Relaxed structures: Fe

Films of Fe with (110) faces were cut to different thicknesses. Each has the bulk's composition, and bare surfaces. The in-plane lattice was held at the bulk's, and all atoms relaxed.

The (110) surface of Fe (Im-3m), 3.9 Å film, spin-polarized, relaxed in PBEsol (VASP):
2
Lattice="2.4115 0 0 -0.8038 2.2736 0 0 0 14.9695" pbc="T T F"
Fe 0.804 1.137 6.515
Fe 0 0 8.455
